ScMn6Ga2Ge4 (P-6m2)

The starting structure is a calculated one, made by putting other elements into a structure from the Materials Project or the Crystallography Open Database and relaxing it with the learned potential PET-OMat.

r2SCAN: meta-GGA DFT (VASP), gave the structure
PBEsol: plane-wave DFT (VASP), relaxed for itself
SevenNet-0: machine-learned potential, relaxed for itself

Computing times, on virtual CPUs of a shared Intel Xeon server
Method | k-points | One run
r2SCAN (VASP) | 7×7×4 | not given
r2SCAN (GPAW) | 7×7×4 | 4.9 min on 8 CPUs
PBEsol (VASP) | 7×7×4 | not given
LAK (VASP) | 7×7×4 | not given
SevenNet-0 | n/a | under 1 s on 1 CPU
PBEsol+DMFT (w2dynamics) | 8×8×4 | not given
One run is the wall time to compute the 13-atom cell from scratch, at fixed geometry with those k-points, plus any analysis of its bands, orbitals and charges, which differs between methods. DMFT's k-points and times are for primitive cells, which can have fewer atoms, and one run covers its bands and all the iterations of its loop.

r2SCAN tends to overstate a metal's moments. The formation energy's elemental references include antiferromagnetic fcc Mn. Bulk ScMn6Ga2Ge4 was computed with parallel spins. At its relaxed geometry under PBEsol, one antiparallel start ends about 75 meV per magnetic atom higher, and no other order was tried. That test may not hold for r2SCAN, which finds much larger moments.

The crystal is hexagonal (P-6m2). Its primitive cell in extended XYZ format, in Å:
13
Lattice="5.1235 0 0 -2.5618 4.4371 0 0 0 8.2402" pbc="T T T"
Sc 0 0 0
Mn 1.285 2.216 2.056
Mn 3.838 2.216 6.184
Mn 2.562 0.005 2.056
Mn 1.285 2.216 6.184
Mn 3.838 2.216 2.056
Mn 2.562 0.005 6.184
Ga 0 2.958 0
Ga 0 2.958 4.12
Ge 2.562 1.479 0
Ge 2.562 1.479 4.12
Ge 0 0 2.764
Ge 0 0 5.476

Property | Method and value
Formation energy (eV/atom) | r2SCAN gives −0.278, PBEsol gives −0.342, SevenNet-0 gives −0.326
Spin moment per atom (μB) | r2SCAN gives 1.07, PBEsol gives 0.74
Volume per atom (Å³) | r2SCAN gives 14.41, PBEsol gives 13.49, SevenNet-0 gives 14.27
Bulk modulus (GPa) | SevenNet-0 gives 81

It has no band gap in r2SCAN, and the states at the Fermi level are mainly Mn d. Dynamical mean-field theory (PBEsol+DMFT in w2dynamics; U = 6 eV and J = 0.76 eV on Mn d) describes the paramagnet at 600 K. Such results depend on U and J. The paramagnet is a bad metal, in which d electrons of Mn scatter too strongly to form quasiparticles, so it has no mass enhancement. It has unscreened d moments of up to 2.0 μB.

At 0 K, SevenNet-0 finds no imaginary vibration in a supercell of 52 atoms.